Magnetic moments of V2Al5Ge5 (Cmcm)

The starting structure is Crystallography Open Database 7102714.

VASP relaxed the atoms and the lattice in PBE, with PBE PAW potentials (Al, V_pv, Ge_d), a 520 eV cutoff, Gaussian smearing of 0.1 eV and 5×5×2 k-points along the computed cell's own vectors. The spins are collinear and spin–orbit coupling is left out, so no moment has an orbital part. An atom's moment is the part within a sphere round it, so the atoms' moments needn't add up to the cell's.

Computing times, on virtual CPUs of a shared Intel Xeon server
Method | k-points | Work | Runs | Total CPU time
PBE (VASP) | 5×5×2 | 1 cell of 24 atoms, relaxed | 4 | 3.7 h
A total includes any relaxation, mostly from another method's geometry, and further runs for band edges, spin states, other properties or references, whose cells and meshes can differ.

The PBE formation energy is against the pure elements, each relaxed by the same method, and has no fitted corrections. In a test on known compounds, such values lay typically 0.05 eV per atom from measured enthalpies, and over 0.18 in one case of ten. It doesn't show whether the crystal is stable against other compounds.

Net spin moment of the 24-atom cell: PBE gives 0.00 μB
Formation energy: PBE gives −0.149 eV/atom
Volume: PBE gives 16.73 Å³ per atom

In PBE the state given has no atom with a moment of 0.1 μB or more, and no gap or one of under 0.1 eV. Its spins started with sizes of 2.5 μB on V. The crystal was first relaxed from a start with parallel spins, and two other patterns of signs were then tried at that geometry. Both ended with much the same moments as the first. An order that wasn't tried may lie lower. The relaxation kept the symmetry of the atoms and their starting spins. Any distortions of under 0.02 Å were then averaged out.

The crystal is orthorhombic (Cmcm). Its 24-atom cell in POSCAR format:
V2Al5Ge5
1.0
2.7078 -6.5033 0
2.7078 6.5033 0
0 0 11.3975
Al V Ge
10 4 10
Direct
0.29 0.71 0.25
0.71 0.29 0.75
0.6657 0.3343 0.0473
0.3343 0.6657 0.5473
0.3343 0.6657 0.9527
0.6657 0.3343 0.4527
0.9595 0.0405 0.1273
0.0405 0.9595 0.6273
0.0405 0.9595 0.8727
0.9595 0.0405 0.3727
0.8632 0.6426 0.25
0.1368 0.3574 0.75
0.6426 0.8632 0.75
0.3574 0.1368 0.25
0.78 0.22 0.25
0.22 0.78 0.75
0.1582 0.8418 0.0561
0.8418 0.1582 0.5561
0.8418 0.1582 0.9439
0.1582 0.8418 0.4439
0.4674 0.5326 0.132
0.5326 0.4674 0.632
0.5326 0.4674 0.868
0.4674 0.5326 0.368

Spin moments in μB, in the same order of atoms:
PBE: 0.00 0.00 0.00 0.00 0.00 0.00 0.00 0.00 0.00 0.00 0.00 0.00 0.00 0.00 0.00 0.00 0.00 0.00 0.00 0.00 0.00 0.00 0.00 0.00

The measured lattice constant a is 5.4072 Å at 293 K (Wu et al., 2004), while PBE gives 5.416 Å. The measured lattice constant b is 12.978 Å at 293 K (Wu et al., 2004), while PBE gives 13.007 Å. The measured lattice constant c is 11.362 Å at 293 K (Wu et al., 2004), while PBE gives 11.397 Å.